PtZrSnSe6 (P-31m)

This crystal was built from HfZrSnSe6 (P312; itself made from ZrSe2 by substitution) by replacing Hf by Pt, then rearranging the Zr and Pt atoms into a pattern of space group P-31m.

How was it computed?
The geometry is from r2SCAN+rVV10 (VASP, 450 eV cutoff) under symmetry constraints. Single-point runs followed with TASK (VASP). Values from rev-vdW-DF2 (VASP) follow a separate relaxation.

Computing times, on virtual CPUs of a shared Intel Xeon server
Method | k-points | One run
r2SCAN+rVV10 (VASP) | 4×4×2 | 4.9 min on 8 CPUs
rev-vdW-DF2 (VASP) | 4×4×2 | 3 min on 6 CPUs
TASK (VASP) | 4×4×2 | 5.9 min on 2 CPUs
B3PW91 (VASP) | 2×2×1 | 5.3 min on 4 CPUs
HSE06 (VASP) | 2×2×1 | 5.2 min on 4 CPUs
One run is the wall time to compute the 18-atom cell from scratch, at fixed geometry with those k-points, plus any analysis of its bands, orbitals and charges, which differs between methods.

Spin-orbit coupling is left out of the properties listed below, though the crystal holds Pt. TASK is a meta-GGA for band gaps, whose exchange depends strongly on the kinetic energy density, with LDA correlation.

Where are the atoms?
data_PtZrSnSe6
_symmetry_space_group_name_H-M 'P-31m'
_symmetry_Int_Tables_number 162
_cell_length_a 6.537
_cell_length_b 6.537
_cell_length_c 12.083
_cell_angle_alpha 90
_cell_angle_beta 90
_cell_angle_gamma 120
loop_
_atom_site_label
_atom_site_fract_x
_atom_site_fract_y
_atom_site_fract_z
Se1 0 0.3562 0.3853
Se2 0 0.6646 0.1323
Zr1 0.3333 0.6667 0
Pt1 0.3333 0.6667 0.5
Sn1 0 0 0
Sn2 0 0 0.5

Zr has 6 Se at 2.70 Å; Sn has 6 Se at 2.71 Å; Pt has 6 Se at 2.52 Å.

What does the calculation predict?
Band gap (eV): r2SCAN+rVV10 gives 0.00, rev-vdW-DF2 gives 0.00, TASK gives 0.23
Formation energy (eV/atom): r2SCAN+rVV10 gives −0.800, rev-vdW-DF2 gives −0.675
Volume per atom (Å³): r2SCAN+rVV10 gives 24.84, rev-vdW-DF2 gives 24.12

It has no band gap in r2SCAN+rVV10.